Crystal record: GdPrIn (Pnma)

The starting structure is that of Pr2Ga (Pnma), with the Pr on one of its sites replaced by Gd, and Ga replaced by In.

VASP relaxed the atoms and the lattice in PBE+U, with PBE PAW potentials (In_d, Pr_3, Gd), a 520 eV cutoff, Gaussian smearing of 0.1 eV, U = 6 eV on Gd f and 4×5×3 k-points along the computed cell's own vectors. The spins are collinear and spin–orbit coupling is left out, so no moment has an orbital part. An atom's moment is the part within a sphere round it, so the atoms' moments needn't add up to the cell's. In a test, a search of spin orders like the one below ended with antiparallel spins for three in four known antiferromagnets, and with parallel ones for seven in eight ferromagnets.

Computing times, on virtual CPUs of a shared Intel Xeon server
Method | k-points | Work | Runs | Total CPU time
PBE+U (VASP) | 4×5×3 | 1 cell of 12 atoms, relaxed | 12 | 23 h
A total includes any relaxation, mostly from another method's geometry, and further runs for band edges, spin states, other properties or references, whose cells and meshes can differ.

The 4f electrons of Pr are frozen in the core, as in Pr³⁺, so no computed moment includes theirs. By Hund's rules the free ion has 3.2 μB, from spin and orbit together, and a crystal's field can lower that. The PBE+U formation energy is against the pure elements, each relaxed by the same method, and has no fitted corrections. In a test on known compounds, such values lay typically 0.05 eV per atom from measured enthalpies, and over 0.18 in one case of ten. It doesn't show whether the crystal is stable against other compounds.

Net spin moment of the 12-atom cell, without the 4f electrons of Pr: PBE+U gives 31.40 μB
Formation energy: PBE+U gives −0.346 eV/atom
Volume: PBE+U gives 31.07 Å³ per atom

In PBE+U the state given has parallel spins, and no gap or one of under 0.1 eV. Its spins started with sizes of 7 μB on Gd. The crystal was first relaxed from a start with parallel spins, and two other patterns of signs were then tried at that geometry. The first state is the one given. The nearest other had antiparallel spins that cancel, and lay 4 meV per atom of Gd above it. So small a difference leaves the true order open. The relaxation kept the symmetry of the atoms and their starting spins. Any distortions of under 0.02 Å were then averaged out.

The crystal is orthorhombic (Pnma). Its 12-atom cell in POSCAR format:
GdPrIn
1.0
6.9801 0 0
0 5.2221 0
0 0 10.2291
In Pr Gd
4 4 4
Direct
0.7055 0.75 0.1157
0.2945 0.25 0.8843
0.2055 0.75 0.3843
0.7945 0.25 0.6157
0.5567 0.75 0.7971
0.0567 0.75 0.7029
0.9433 0.25 0.2971
0.4433 0.25 0.2029
0.8367 0.25 0.9368
0.1633 0.75 0.0632
0.6633 0.75 0.4368
0.3367 0.25 0.5632

Spin moments in μB, without the 4f electrons of Pr, in the same order of atoms:
PBE+U: −0.02 −0.02 −0.02 −0.02 0.10 0.10 0.10 0.10 7.07 7.07 7.07 7.07